Relaxed structures: BiVO4

Films of BiVO4 with (110) faces were cut to different thicknesses. Each has the bulk's composition, and bare surfaces. The in-plane lattice was held at the bulk's, and all atoms relaxed.

The (110) surface of BiVO4 (I41/amd), 5.2 Å film, relaxed in PBEsol (VASP):
12
Lattice="6.0787 -0.0001 0 -2.6963 5.448 0 0 0 17.4561" pbc="T T F"
O 2.892 1.38 6.494
O 0.49 4.068 6.494
V 3.039 0 7.398
Bi -1.348 2.724 7.635
O 4.525 0.449 8.327
O -1.142 4.999 8.327
O 0.206 2.275 9.129
O 3.176 3.173 9.129
Bi 0 0 9.821
V 1.691 2.724 10.058
O 1.839 1.344 10.962
O 1.544 4.104 10.962

The (110) surface of BiVO4 (I41/amd), 7.7 Å film, relaxed in PBEsol (VASP):
18
Lattice="6.0787 -0.0001 0 -2.6963 5.448 0 0 0 20.0383" pbc="T T F"
O 2.889 1.402 6.507
O 0.493 4.046 6.507
V 3.039 0 7.41
Bi -1.348 2.724 7.576
O 4.484 0.496 8.354
O -1.101 4.952 8.354
O 0.305 2.323 9.096
O 3.077 3.125 9.096
Bi 0 0 10.019
V 1.691 2.724 10.019
O 1.946 1.304 10.943
O 1.436 4.144 10.943
O 4.927 1.21 11.684
O -1.545 4.238 11.684
Bi 3.039 0 12.463
V -1.348 2.724 12.628
O 3.408 2.237 13.531
O -0.025 3.211 13.531

The (110) surface of BiVO4 (I41/amd), 10.3 Å film, relaxed in PBEsol (VASP):
24
Lattice="6.0787 -0.0001 0 -2.6963 5.448 0 0 0 22.6204" pbc="T T F"
O 2.892 1.392 6.482
O 0.491 4.056 6.482
V 3.039 0 7.386
Bi -1.348 2.724 7.582
O 4.498 0.478 8.327
O -1.116 4.97 8.327
O 0.277 2.299 9.073
O 3.105 3.149 9.073
Bi 0 0 9.906
V 1.691 2.724 10.005
O 1.911 1.333 10.938
O 1.471 4.115 10.938
O 4.951 1.333 11.683
O -1.568 4.115 11.683
V -1.348 2.724 12.615
Bi 3.039 0 12.715
O 3.317 2.299 13.548
O 0.066 3.149 13.548
O 1.459 0.478 14.293
O 1.923 4.97 14.293
Bi 1.691 2.724 15.038
V 0 0 15.235
O -0.148 1.392 16.139
O 3.53 4.056 16.139
